Relaxed structures: PtSSe

One point defect at a time was put into a sheet of PtSSe: S-on-Pt antisite; Se vacancy; S-on-Se antisite. The perfect cell has 36 atoms. Its lattice was held, and the atoms relaxed.

A neutral S-on-Pt antisite in a sheet of PtSSe, 36-atom cell, relaxed in PBEsol (GPAW):
36
Lattice="0 12.5207 0 -10.8433 -6.2604 0 0 0 15.4914" pbc="T T F"
Se -10.766 -6.216 6.505
Se -9.036 -3.219 6.505
Se -5.421 -3.13 6.473
Se -10.829 -0.03 6.455
Se -7.243 -0.03 6.455
Se -3.581 0.003 6.455
Se -9.036 3.13 6.473
Se -1.808 3.13 6.473
Se -5.441 3.157 6.455
Se -7.306 6.305 6.505
Se -3.647 6.263 6.455
Se -1.788 9.418 6.455
Pt -7.227 -2.108 7.818
Pt -3.604 -2.081 7.791
Pt -9.036 1.032 7.791
Pt -5.422 1.043 7.763
Pt -1.79 1.055 7.818
Pt -10.824 4.183 7.818
Pt -7.248 4.183 7.818
Pt -3.624 4.179 7.791
Pt -0.002 4.153 7.818
Pt -5.439 7.316 7.818
Pt -1.807 7.304 7.763
S -9.036 -5.217 7.959
S -9.036 -1.051 9.002
S -5.42 -1.034 8.971
S -1.8 -1.039 9.002
S -7.221 2.08 8.971
S -3.624 2.084 8.971
S -5.428 5.221 9.002
S -1.809 5.227 8.971
S -3.605 8.344 8.971
S -0.008 8.341 8.971
S -7.093 -4.095 9.129
S -0.136 2.165 9.129
S -9.036 5.06 9.129

A neutral Se vacancy in a sheet of PtSSe, 36-atom cell, relaxed in PBEsol (GPAW):
35
Lattice="0 12.5207 0 -10.8433 -6.2604 0 0 0 15.4914" pbc="T T F"
Se -9.089 -3.21 6.497
Se -5.417 -3.127 6.466
Se -7.229 0 6.477
Se -3.519 -0.006 6.497
Se -5.427 3.133 6.466
Se -1.754 3.051 6.497
Se -9.078 3.216 6.497
Se -7.324 6.254 6.497
Se -3.614 6.26 6.477
Se 0 6.255 6.466
Se -1.765 9.476 6.497
Pt -7.249 -2.109 7.784
Pt -3.608 -2.083 7.827
Pt -5.392 1.037 7.784
Pt -9.046 1.072 7.784
Pt -7.235 4.177 7.827
Pt -3.594 4.151 7.784
Pt 0 4.167 7.827
Pt -5.451 7.298 7.784
Pt -1.798 7.332 7.784
Pt -9.128 -5.27 7.895
Pt -1.715 0.99 7.895
Pt 0 10.54 7.895
S -7.247 -4.184 8.963
S -9.033 -1.028 8.982
S -5.436 -1.048 8.982
S -7.217 2.077 8.982
S -3.596 2.076 8.963
S -5.407 5.212 8.982
S -1.81 5.232 8.982
S -3.626 8.337 8.982
S 0 8.369 8.963
S -1.805 -1.042 9.068
S 0 2.084 9.068
S -9.039 5.218 9.068

A neutral S-on-Se antisite in a sheet of PtSSe, 36-atom cell, relaxed in PBEsol (GPAW):
36
Lattice="0 12.5207 0 -10.8433 -6.2604 0 0 0 15.4914" pbc="T T F"
Se -9.05 -3.151 6.483
Se -5.42 -3.129 6.47
Se -7.229 0 6.468
Se -3.589 -0.002 6.483
Se -5.423 3.131 6.47
Se -1.793 3.109 6.483
Se -9.047 3.153 6.483
Se -7.254 6.259 6.483
Se -3.614 6.26 6.468
Se 0 6.259 6.47
Se -1.796 9.413 6.483
S 0 0 6.664
Pt -9.061 -5.231 7.833
Pt -7.234 -2.091 7.796
Pt -3.616 -2.088 7.811
Pt -5.415 1.041 7.796
Pt -1.782 1.029 7.833
Pt -9.037 1.05 7.796
Pt -7.227 4.173 7.811
Pt -3.609 4.17 7.796
Pt 0 4.175 7.811
Pt -5.428 7.301 7.796
Pt -1.807 7.311 7.796
Pt 0 10.463 7.833
S -7.237 -4.178 8.986
S -1.822 -1.052 9.039
S -9.033 -1.036 8.993
S -5.429 -1.045 8.993
S -7.224 2.081 8.993
S -3.606 2.082 8.986
S 0 2.104 9.039
S -9.021 5.209 9.039
S -5.414 5.216 8.993
S -1.81 5.224 8.993
S -3.619 8.341 8.993
S 0 8.357 8.986
